Pt3S4 (Pm-3n)

Pt3S4 was derived from Pt3O4 (Pm-3n) by replacing O by S.

Structure relaxed by r2SCAN in the program VASP. Relaxed separately: PBEsol (VASP) and the machine-learned potential SevenNet-l3i5.

Computing times, on virtual CPUs of a shared Intel Xeon server
Method | k-points | One run
r2SCAN (VASP) | 6×6×6 | not given
r2SCAN (GPAW) | 6×6×6 | 23 min on 8 CPUs
PBEsol (VASP) | 6×6×6 | not given
r2SCAN-L (VASP) | 6×6×6 | not given
LAK (VASP) | 6×6×6 | not given
SevenNet-l3i5 | n/a | 1 s on 1 CPU
One run is the wall time to compute the 14-atom cell from scratch, at fixed geometry with those k-points, plus any analysis of its bands, orbitals and charges, which differs between methods.

A machine-learned potential finds that this structure, once disturbed, distorts and gains at least 47 meV per atom. The formation energy's elemental references include the S8 molecule. The density of states is a broadened average over interpolated bands, and can be 20% or more from the value at the Fermi level itself.

Cubic, Pm-3n (No. 223), with a = 6.509 Å
S 8e (1/4, 1/4, 1/4)
Pt 6c (0, 1/2, 1/4)

Property | Method and value
Formation energy (eV/atom) | r2SCAN gives −0.199, PBEsol gives −0.159, SevenNet-l3i5 gives −0.222
Volume per atom (Å³) | r2SCAN gives 19.70, PBEsol gives 19.30, SevenNet-l3i5 gives 20.48
Density of states within 0.4 eV of E_F (states/eV per atom) | r2SCAN gives 1.08, PBEsol gives 1.05

It has no band gap in r2SCAN, and the states at the Fermi level are mainly S p and Pt d.

At 0 K, SevenNet-l3i5 finds it unstable against strain.